Computed properties of C18H10Cl2O2Se2 (P-1)

C18H10Cl2O2Se2 was modelled from C18H10Cl2O2S2 (P-1) by replacing S by Se.

Method
r2SCAN+D3(BJ): meta-GGA DFT (our DFT code), gave the structure
HSE06+D3: hybrid DFT (VASP), relaxed for itself
rVV10: plane-wave DFT (our DFT code), relaxed for itself

Computing times, on virtual CPUs of a shared AMD EPYC server
Method | k-points | One run
r2SCAN+D3(BJ) (our DFT code) | 6×3×2 | 85 s on 1 CPU
r2SCAN+D3(BJ) (VASP) | 6×3×2 | not given
rVV10 (our DFT code) | 6×3×2 | 51 s on 1 CPU
r2SCAN+rVV10 (our DFT code) | 6×3×2 | 55 s on 1 CPU
HSE06+D3 (VASP) | 5×2×2 | not given
r2SCANh (our DFT code) | 3×2×1 | 76 s on 1 CPU
One run is the wall time to compute the 34-atom cell from scratch, at fixed geometry with those k-points, plus any analysis of its bands, orbitals and charges, which differs between methods. Semilocal runs correct the energies, forces and stresses of HSE06+D3 (VASP) for a coarse k-mesh, and a single run's time leaves them out.

The formation energy's elemental references include diamond-cubic C. HSE06+D3 (VASP): In tests on layered crystals, this functional mostly had a layer's own lattice within 1%, but put the layers 2 to 3% too far apart. The HSE06+D3 k-mesh is coarse, which can put its gap about 0.05 eV off.

Structure
The crystal is triclinic, P-1 (No. 2), with a = 3.877 Å, b = 8.814 Å, c = 11.297 Å, α = 95.0°, β = 91.0°, γ = 91.8°. Its sites are H 2i (0.373, 0.007, 0.5948), 2i (0.269, 0.522, 0.6003), 2i (0.559, 0.603, 0.2372), 2i (0.582, 0.496, 0.0981), 2i (0.180, 0.527, 0.1601); C 2i (0.579, 0.094, 0.3609), 2i (0.087, 0.027, 0.0502), 2i (0.480, 0.364, 0.2444), 2i (0.172, 0.191, 0.0791), 2i (0.684, 0.237, 0.4121), 2i (0.413, 0.088, 0.2512), 2i (0.360, 0.220, 0.1926), 2i (0.639, 0.370, 0.3564), 2i (0.448, 0.505, 0.1824); O 2i (0.082, 0.286, 0.0120); Se 2i (0.237, 0.904, 0.1666); Cl 2i (0.122, 0.749, 0.4472).

Properties
Property | r2SCAN+D3(BJ) | HSE06+D3 | rVV10
Band gap (eV) | 1.29 | 1.91 | 1.08
Formation energy (eV/atom) | −0.127 | n/a | −0.157
Volume per atom (Å³) | 11.30 | 11.81 | 11.28

In r2SCAN+D3(BJ) the gap is nearly direct; the valence edge is mainly Se p and C p; the conduction edge is mainly C p and O p.

Stability
At 0 K, the machine-learned potential MACE-MPA-0+D3(BJ) finds no imaginary vibration in a supercell of 68 atoms.